RuCuNi (I4mm)

RuCuNi was built from RuCoNi (I4mm; itself made from Ni by substitution) by replacing Co by Cu.

We optimised the atoms and lattice with plane-wave PBEsol in VASP, keeping the symmetry. For comparison we relaxed it with the machine-learned potential PET-OMat-S.

Computing times, on virtual CPUs of a shared server
Method | k-points | One run
PBEsol (VASP) | 15×15×15 | 86 s on 1 CPU
LAK (VASP) | 15×15×15 | 5.2 min on 2 CPUs
PET-OMat-S | n/a | under 1 s on 1 CPU
One run is the wall time to compute the 3-atom cell from scratch, at fixed geometry with those k-points, plus any analysis of its bands, orbitals and charges, which differs between methods.

The properties listed below are for a state with no moment on Ni. The plasma energy is the unscreened one, from the bands' slopes on the Fermi surface, which was sampled on a fine grid of its own, and not on the k-mesh. It is not the plasmon's energy, which is shifted by transitions between bands. Among metals that have been measured, Drude fits to optical data mostly come within 10% of such values for simple and noble metals. They are up to about 40% lower for transition metals and their compounds, and lower still for strongly correlated ones. The mean over directions is a root mean square. The product ρλ of resistivity and mean free path follows from the Fermi surface alone, which was sampled on a fine grid of its own, and not on the k-mesh. It assumes one mean free path λ for all electrons, and gives neither ρ nor λ by itself. The smaller it is, the less resistivity a thin film's or wire's surfaces add. As a guide to real films it is rough: among metals that have been measured, fits to resistivity against thickness match it for some, and are larger for most, at times tenfold. The mean over directions is a harmonic one, and can be far from the value in any one direction: here the values in the basal plane and along c differ by a factor of up to 1.6.

Tetragonal, I4mm (No. 107), with a = 2.554 Å, c = 10.866 Å
Cu 2a (0, 0, 0.6722)
Ni 2a (0, 0, 0.3340)
Ru 2a (0, 0, 0.9938)

Method | Formation energy (eV/atom) | Volume per atom (Å³) | Drude plasma energy (mean over directions), in eV | Resistivity times mean free path, ρλ (mean over directions), in 10⁻¹⁶ Ω m²
PBEsol | 0.177 | 11.82 | 5.54 | 6.00
PET-OMat-S | 0.173 | 12.23 | n/a | n/a

It has no band gap in PBEsol, and the states at the Fermi level are mainly Ru d and Ni d.

At 0 K, PET-OMat-S finds no imaginary vibration in a supercell of 48 atoms. In PBEsol it is unstable against its elements.